Relaxed structures: Hf6NiSe2

Films of Hf6NiSe2 with (10-10) faces were cut to different thicknesses. Each has the bulk's composition, and bare surfaces. Indices refer to the conventional cell of the ordered crystal (P-62m). The in-plane lattice was held at the bulk's, and all atoms relaxed.

Hf6NiSe2 (P-62m), relaxed in PBEsol:
{"group": "P-62m", "cell": {"a": 7.321, "c": 3.538}, "sites": [["Hf", "3f", 0, 0.412, 0], ["Hf", "3g", 0, 0.7536, 0.5], ["Ni", "1a", 0, 0, 0], ["Se", "2d", "1/3", "2/3", 0.5]]}

The (10-10) surface of Hf6NiSe2 (P-62m), 6.3 Å film, relaxed in r2SCAN:
9
Lattice="7.3685 0 0 0 3.5743 0 0 0 18.2205" pbc="T T F"
Hf 2.117 0 6.738
Se 7.32 1.787 7.008
Hf 4.566 1.787 7.449
Ni 3.855 0 9.11
Hf 6.749 0 9.11
Hf 1.917 1.787 9.11
Hf 4.566 1.787 10.771
Se 7.32 1.787 11.212
Hf 2.117 0 11.483

The (10-10) surface of Hf6NiSe2 (P-62m), 6.3 Å film, relaxed in PBEsol:
9
Lattice="7.3215 0 0 0 3.5376 0 0 0 18.2205" pbc="T T F"
Hf 2.103 0 6.757
Se 7.273 1.769 7.025
Hf 4.549 1.769 7.458
Ni 3.823 0 9.11
Hf 6.703 0 9.11
Hf 1.893 1.769 9.11
Hf 4.549 1.769 10.763
Se 7.273 1.769 11.196
Hf 2.103 0 11.464

The (10-10) surface of Hf6NiSe2 (P-62m), 12.7 Å film, relaxed in r2SCAN:
18
Lattice="7.3685 0 0 0 3.5743 0 0 0 24.5611" pbc="T T F"
Hf 2.047 0 6.718
Se 7.265 1.787 7.051
Hf 4.501 1.787 7.39
Ni 3.802 0 8.996
Hf 1.903 1.787 9.124
Hf 6.76 0 9.198
Hf 4.627 1.787 10.633
Se 0.044 1.787 11.251
Hf 2.209 0 11.723
Hf 5.893 0 12.839
Se 3.728 1.787 13.31
Hf 0.943 1.787 13.928
Hf 3.076 0 15.363
Hf 5.587 1.787 15.437
Ni 0.118 0 15.565
Hf 0.817 1.787 17.172
Se 3.581 1.787 17.51
Hf 5.731 0 17.843

The (10-10) surface of Hf6NiSe2 (P-62m), 12.7 Å film, relaxed in PBEsol:
18
Lattice="7.3215 0 0 0 3.5376 0 0 0 24.5611" pbc="T T F"
Hf 2.037 0 6.753
Se 7.224 1.769 7.094
Hf 4.489 1.769 7.425
Ni 3.778 0 9.028
Hf 1.88 1.769 9.139
Hf 6.711 0 9.221
Hf 4.599 1.769 10.659
Se 0.038 1.769 11.257
Hf 2.19 0 11.719
Hf 5.85 0 12.842
Se 3.699 1.769 13.304
Hf 0.939 1.769 13.902
Hf 3.05 0 15.34
Hf 5.541 1.769 15.422
Ni 0.117 0 15.533
Hf 0.828 1.769 17.136
Se 3.563 1.769 17.467
Hf 5.698 0 17.808

The (10-10) surface of Hf6NiSe2 (P-62m), 19.0 Å film, relaxed in r2SCAN:
27
Lattice="7.3685 0 0 0 3.5743 0 0 0 30.9017" pbc="T T F"
Hf 2.024 0 6.692
Se 7.242 1.787 7.033
Hf 4.476 1.787 7.366
Ni 3.781 0 8.974
Hf 1.884 1.787 9.104
Hf 6.737 0 9.179
Hf 4.607 1.787 10.61
Se 0.022 1.787 11.23
Hf 2.209 0 11.7
Hf 5.872 0 12.825
Se 3.728 1.787 13.321
Hf 0.947 1.787 13.887
Ni 0.044 0 15.451
Hf 3.085 0 15.451
Hf 5.603 1.787 15.451
Hf 0.947 1.787 17.014
Se 3.728 1.787 17.581
Hf 5.872 0 18.077
Hf 2.209 0 19.201
Se 0.022 1.787 19.672
Hf 4.607 1.787 20.292
Hf 6.737 0 21.723
Hf 1.884 1.787 21.798
Ni 3.781 0 21.927
Hf 4.476 1.787 23.536
Se 7.242 1.787 23.869
Hf 2.024 0 24.209

The (10-10) surface of Hf6NiSe2 (P-62m), 19.0 Å film, relaxed in PBEsol:
27
Lattice="7.3215 0 0 0 3.5376 0 0 0 30.9017" pbc="T T F"
Hf 2.015 0 6.748
Se 7.202 1.769 7.096
Hf 4.465 1.769 7.42
Ni 3.76 0 9.025
Hf 1.863 1.769 9.14
Hf 6.691 0 9.222
Hf 4.581 1.769 10.656
Se 0.021 1.769 11.258
Hf 2.191 0 11.721
Hf 5.832 0 12.845
Se 3.698 1.769 13.336
Hf 0.942 1.769 13.888
Ni 0.041 0 15.451
Hf 3.061 0 15.451
Hf 5.553 1.769 15.451
Hf 0.942 1.769 17.014
Se 3.698 1.769 17.566
Hf 5.832 0 18.057
Hf 2.191 0 19.181
Se 0.021 1.769 19.644
Hf 4.581 1.769 20.246
Hf 6.691 0 21.68
Hf 1.863 1.769 21.762
Ni 3.76 0 21.877
Hf 4.465 1.769 23.482
Se 7.202 1.769 23.806
Hf 2.015 0 24.154
